Relaxed structures: Ba2NiMoSe6

Hydrostatic pressure was applied to Ba2NiMoSe6. The atoms and the lattice relaxed at each pressure.

Ba2NiMoSe6 (Fm-3m), spin-polarized, unstable to distortion according to a learned potential, relaxed in PBEsol (VASP):
{"group": "Fm-3m", "cell": {"a": 9.851}, "sites": [["Ba", "8c", 0.25, 0.25, 0.25], ["Mo", "4b", 0, 0, 0.5], ["Ni", "4a", 0, 0, 0], ["Se", "24e", 0, 0, 0.2447]]}

Ba2NiMoSe6 (Fm-3m), at 1.5 GPa, spin-polarized, relaxed in PBEsol (VASP):
{"group": "Fm-3m", "cell": {"a": 9.785}, "sites": [["Ba", "8c", 0.25, 0.25, 0.25], ["Mo", "4b", 0, 0, 0.5], ["Ni", "4a", 0, 0, 0], ["Se", "24e", 0, 0, 0.2444]]}

Ba2NiMoSe6 (Fm-3m), at 3 GPa, spin-polarized, relaxed in PBEsol (VASP):
{"group": "Fm-3m", "cell": {"a": 9.725}, "sites": [["Ba", "8c", 0.25, 0.25, 0.25], ["Mo", "4b", 0, 0, 0.5], ["Ni", "4a", 0, 0, 0], ["Se", "24e", 0, 0, 0.2441]]}

Ba2NiMoSe6 (Fm-3m), at 6 GPa, spin-polarized, relaxed in PBEsol (VASP):
{"group": "Fm-3m", "cell": {"a": 9.618}, "sites": [["Ba", "8c", 0.25, 0.25, 0.25], ["Mo", "4b", 0, 0, 0.5], ["Ni", "4a", 0, 0, 0], ["Se", "24e", 0, 0, 0.2437]]}
